Relaxed structures: Pb3Si2C3

One point defect at a time was put into a sheet of Pb3Si2C3: C vacancy (site 1 of 3); C vacancy (site 2 of 3); Pb vacancy (next to 3 C). The perfect cell has 32 atoms. Its lattice was held, and the atoms relaxed.

A sheet of Pb3Si2C3, relaxed in PBE (GPAW):
32
Lattice="6.5704 0 0 -3.2852 5.6901 0 0 0 25.128" pbc="T T F"
Pb 0 0 6.617
Pb 3.285 0 6.617
Pb -1.643 2.845 6.617
Pb 1.643 2.845 6.617
C 0 0 9.126
C 3.285 0 9.126
C -1.643 2.845 9.126
C 1.643 2.845 9.126
Si 0 1.897 9.517
Si 3.285 1.897 9.517
Si -1.643 4.742 9.517
Si 1.643 4.742 9.517
Pb 0 1.897 12.331
Pb 3.285 1.897 12.331
Pb -1.643 4.742 12.331
Pb 1.643 4.742 12.331
C 0 0 13.599
C 3.285 0 13.599
C -1.643 2.845 13.599
C 1.643 2.845 13.599
C 0 0 15.045
C 3.285 0 15.045
C -1.643 2.845 15.045
C 1.643 2.845 15.045
Si 1.643 0.948 15.817
Si 4.928 0.948 15.817
Si 0 3.793 15.817
Si 3.285 3.793 15.817
Pb 1.643 0.948 18.594
Pb 4.928 0.948 18.594
Pb 0 3.793 18.594
Pb 3.285 3.793 18.594

A neutral C vacancy (site 1 of 3) in a sheet of Pb3Si2C3, 32-atom cell, relaxed in PBE (GPAW):
31
Lattice="6.5704 0 0 -3.2852 5.6901 0 0 0 25.128" pbc="T T F"
Pb 0 0 6.516
Pb -1.64 2.847 6.509
Pb 1.64 2.847 6.509
Pb 0 5.687 6.509
C 0 0 9.041
C -1.641 2.846 9.021
C 1.641 2.846 9.021
C 0 5.688 9.021
Si 3.285 1.897 9.34
Si 0 1.902 9.438
Si -1.638 4.739 9.438
Si 1.638 4.739 9.438
Pb 0 1.836 12.3
Pb 3.285 1.897 12.258
Pb -1.695 4.772 12.3
Pb 1.695 4.772 12.3
C 3.285 0.001 13.607
C -1.643 2.845 13.607
C 1.643 2.845 13.607
C 3.285 0 15.04
C -1.642 2.845 15.04
C 1.642 2.845 15.04
C 0 0 15.266
Si 1.6 0.924 15.755
Si 4.97 0.924 15.755
Si 0 3.793 15.816
Si 3.285 3.842 15.755
Pb 1.662 0.96 18.54
Pb 4.909 0.96 18.54
Pb 3.285 3.771 18.54
Pb 0 3.793 18.614

A neutral C vacancy (site 2 of 3) in a sheet of Pb3Si2C3, 32-atom cell, relaxed in PBE (GPAW):
31
Lattice="6.5704 0 0 -3.2852 5.6901 0 0 0 25.128" pbc="T T F"
Pb 0 0 6.562
Pb -1.64 2.847 6.554
Pb 1.64 2.847 6.554
Pb 0 5.687 6.554
C 0 0 9.086
C -1.641 2.846 9.067
C 1.641 2.846 9.067
C 0 5.688 9.067
Si 3.285 1.897 9.386
Si 0 1.902 9.484
Si -1.638 4.739 9.484
Si 1.638 4.739 9.484
Pb 0 1.836 12.346
Pb 3.285 1.897 12.305
Pb -1.695 4.772 12.346
Pb 1.695 4.772 12.346
C 3.285 0 13.653
C -1.643 2.845 13.653
C 1.643 2.845 13.653
C 3.285 0 15.087
C -1.642 2.845 15.087
C 1.642 2.845 15.087
C 0 0 15.313
Si 1.6 0.924 15.802
Si 4.97 0.924 15.802
Si 3.285 3.842 15.802
Si 0 3.793 15.862
Pb 1.662 0.96 18.587
Pb 4.909 0.96 18.587
Pb 3.285 3.771 18.587
Pb 0 3.793 18.66

A neutral Pb vacancy (next to 3 C) in a sheet of Pb3Si2C3, 32-atom cell, relaxed in PBE (GPAW):
31
Lattice="6.5704 0 0 -3.2852 5.6901 0 0 0 25.128" pbc="T T F"
Pb 0 0.003 6.607
Pb 3.285 0 6.586
Pb -1.64 2.844 6.607
Pb 1.64 2.844 6.607
C 3.285 0 9.109
Si 0 1.897 9.133
C 1.651 2.85 9.159
C 4.92 2.85 9.159
C 3.285 5.681 9.159
Si 3.285 1.883 9.54
Si -1.631 4.749 9.54
Si 1.631 4.749 9.54
Pb 3.285 1.907 12.339
Pb -1.652 4.737 12.339
Pb 1.652 4.737 12.339
C 3.285 0 13.63
C 0 0.08 13.629
C -1.573 2.805 13.629
C 1.573 2.805 13.629
C 0 0.003 15.027
C -1.64 2.843 15.027
C 1.64 2.843 15.027
C 3.285 0 15.054
Si 1.643 0.948 15.84
Si 4.927 0.948 15.84
Si 0 3.794 15.84
Si 3.285 3.793 15.837
Pb 1.647 0.946 18.627
Pb 4.923 0.946 18.627
Pb 0 3.799 18.627
Pb 3.285 3.793 18.6
